Relaxed structures: Hf3ZrO8

One point defect at a time was put into Hf3ZrO8: Zr vacancy; Zr-on-Hf antisite (site 3 of 3). The perfect cell has 48 atoms. Its lattice was held, and the atoms relaxed.

Hf3ZrO8 (Pm), relaxed in PBEsol:
{"group": "Pm", "cell": {"a": 5.533, "b": 3.3, "c": 6.458, "beta": 90.06}, "sites": [["Hf", "1a", 0.7532, 0, 0.8892], ["Hf", "1b", 0.247, 0.5, 0.111], ["Hf", "1b", 0.7473, 0.5, 0.389], ["O", "1a", 0.0228, 0, 0.3389], ["O", "1a", 0.1394, 0, 0.9267], ["O", "1a", 0.5234, 0, 0.1596], ["O", "1a", 0.6417, 0, 0.5744], ["O", "1b", 0.3607, 0.5, 0.4239], ["O", "1b", 0.4759, 0.5, 0.8392], ["O", "1b", 0.8594, 0.5, 0.0746], ["O", "1b", 0.9754, 0.5, 0.6612], ["Zr", "1a", 0.2538, 0, 0.6121]]}

A neutral Zr vacancy in Hf3ZrO8 (Pm), 48-atom cell, spin-polarized, relaxed in r2SCAN:
47
Lattice="-5.5432 0 6.4707 5.556 0 6.4816 -5.5496 6.6501 -0.0055" pbc="T T T"
O -0.301 1.855 2.116
Zr -4.192 3.409 2.497
O -1.905 0 2.831
O -2.074 3.399 2.779
O -3.563 1.681 3.727
O -3.548 5.012 3.79
Hf -1.425 1.742 3.906
Hf -6.974 4.908 3.9
Hf -1.411 4.999 3.992
O -5.453 3.321 4.239
O 0.096 3.329 4.245
O 0.277 0 4.465
O -2.67 0 5.433
O -2.597 3.408 5.379
O 2.97 0 5.503
Hf 1.398 1.607 5.805
Hf -4.154 1.661 5.78
Hf -4.152 5.043 5.799
O -0.762 1.638 5.93
O -6.311 5.012 5.924
O -6.278 1.655 6
O -0.728 4.995 6.005
O -4.725 0 6.878
O 0.811 3.291 6.919
O -4.739 3.359 6.914
O 0.732 0 7.012
Hf -1.48 0 7.179
Hf -6.887 3.317 7.216
Hf -1.338 3.334 7.221
Hf 4.318 0 7.286
O -2.814 1.768 7.409
O -8.364 4.883 7.404
O -2.883 5.031 7.547
O 2.667 1.62 7.553
O -0.295 4.795 8.592
O -0.173 1.69 8.661
O -5.723 4.96 8.655
Zr 1.451 0 8.989
Zr -4.185 3.241 8.973
O -1.946 0 9.264
O -2.068 3.251 9.255
O -3.556 4.969 10.203
O -3.541 1.638 10.266
Hf -1.405 1.651 10.468
O 0.101 0 10.695
O -2.591 3.242 11.855
Hf -4.148 4.989 12.256

A neutral Zr vacancy in Hf3ZrO8 (Pm), 48-atom cell, spin-polarized, relaxed in PBEsol:
47
Lattice="-5.5296 0 6.4552 5.5367 0 6.4613 -5.5331 6.6002 -0.0031" pbc="T T T"
O -0.31 1.835 2.111
Zr -4.173 3.394 2.484
O -1.909 0 2.82
O -2.061 3.367 2.784
O -3.557 1.673 3.705
O -3.549 4.983 3.754
Hf -1.421 1.712 3.922
Hf -6.955 4.888 3.919
Hf -1.424 4.968 3.984
O -5.427 3.31 4.246
O 0.107 3.29 4.249
O 0.265 0 4.458
O -2.65 0 5.404
O -2.59 3.368 5.367
O 2.961 0 5.472
Hf -4.154 1.645 5.75
Hf 1.38 1.599 5.755
Hf -4.153 5.001 5.752
O -0.767 1.627 5.936
O -6.3 4.973 5.933
O -6.27 1.64 5.984
O -0.737 4.96 5.987
O -4.7 0 6.872
O -4.728 3.328 6.894
O 0.806 3.272 6.897
O 0.727 0 6.994
Hf -1.471 0 7.187
Hf -6.872 3.287 7.207
Hf -1.339 3.313 7.211
Hf 4.315 0 7.273
O -2.813 1.761 7.395
O -8.346 4.839 7.392
O 2.654 1.605 7.522
O -2.879 4.995 7.519
O -0.172 1.693 8.637
O -0.306 4.765 8.569
O -5.705 4.908 8.634
Zr -4.17 3.206 8.943
Zr 1.451 0 8.951
O -1.927 0 9.241
O -2.057 3.233 9.242
O -3.546 1.617 10.212
O -3.553 4.927 10.163
Hf -1.42 1.632 10.443
O 0.121 0 10.678
O -2.586 3.232 11.826
Hf -4.15 4.955 12.209

A neutral Zr-on-Hf antisite (site 3 of 3) in Hf3ZrO8 (Pm), 48-atom cell, relaxed in r2SCAN:
48
Lattice="-5.5432 0 6.4707 5.556 0 6.4816 -5.5496 6.6501 -0.0055" pbc="T T T"
O -0.133 1.663 2.197
O -5.677 4.991 2.193
Zr -4.144 3.326 2.522
Zr -4.144 6.648 2.521
O -1.988 0.001 2.748
O -1.988 3.324 2.748
O -3.542 1.663 3.741
O -3.536 4.99 3.738
Hf -1.393 1.663 3.94
Hf -6.938 4.99 3.934
Hf -1.389 4.986 3.939
O -5.42 3.342 4.273
O 0.121 3.328 4.275
O -5.429 6.647 4.27
O -2.645 0 5.448
O -2.645 3.325 5.448
O 2.906 0.012 5.451
Hf -4.161 1.663 5.773
Hf 1.38 1.663 5.776
Hf -4.171 4.987 5.765
O -6.309 1.663 5.99
O -0.773 1.663 5.985
O -6.325 4.986 5.982
O -0.775 4.989 5.987
O -10.32 6.648 6.945
O 0.774 -0.001 6.954
O -4.771 3.328 6.95
O 0.774 3.326 6.954
Hf 4.182 0.001 7.183
Hf -6.917 3.324 7.173
Hf -1.368 3.326 7.174
Hf -6.918 6.649 7.168
O -2.896 1.663 7.511
O 2.652 1.663 7.516
O -8.448 4.981 7.501
O -2.898 4.995 7.506
O -0.116 1.663 8.674
O -5.671 4.984 8.669
Zr -4.138 3.327 8.997
Zr -4.137 6.649 8.998
O -1.982 3.333 9.216
O -7.531 6.642 9.211
O -3.548 1.663 10.208
O -3.529 4.985 10.215
Zr -1.393 1.663 10.428
O -5.414 6.633 10.749
O -2.637 3.313 11.922
Hf -4.164 4.988 12.242

A neutral Zr-on-Hf antisite (site 3 of 3) in Hf3ZrO8 (Pm), 48-atom cell, relaxed in PBEsol:
48
Lattice="-5.5296 0 6.4552 5.5367 0 6.4613 -5.5331 6.6002 -0.0031" pbc="T T T"
O -0.138 1.65 2.186
O -5.668 4.953 2.184
Zr -4.128 3.301 2.503
Zr -4.128 6.599 2.502
O -1.982 0.001 2.748
O -1.982 3.299 2.748
O -3.538 1.65 3.72
O -3.533 4.952 3.719
Hf -1.397 1.65 3.945
Hf -1.394 4.949 3.945
Hf -6.927 4.952 3.942
O -5.4 3.314 4.269
O 0.128 3.303 4.27
O -5.406 6.598 4.267
O -2.634 0 5.426
O 2.9 0.008 5.428
O -2.634 3.3 5.426
Hf -4.158 1.65 5.743
Hf 1.368 1.65 5.744
Hf -4.166 4.95 5.736
O -6.298 1.65 5.98
O -0.776 1.65 5.976
O -6.31 4.949 5.975
O -0.777 4.951 5.978
O 0.774 -0.001 6.931
O -4.756 3.302 6.929
O 0.774 3.301 6.931
O -10.289 6.598 6.926
Hf 4.172 0.001 7.178
Hf -6.894 3.299 7.171
Hf -1.362 3.301 7.172
Hf -6.895 6.599 7.169
O -2.894 1.65 7.496
O 2.638 1.65 7.498
O -8.43 4.945 7.489
O -2.896 4.955 7.492
O -0.127 1.65 8.644
O -5.664 4.948 8.642
Zr -4.124 3.302 8.961
Zr -4.124 6.599 8.962
O -1.979 3.306 9.201
O -7.512 6.594 9.198
O -3.543 1.65 10.172
O -3.529 4.948 10.177
Zr -1.399 1.65 10.412
O -5.396 6.587 10.727
O -2.629 3.292 11.883
Hf -4.162 4.95 12.195
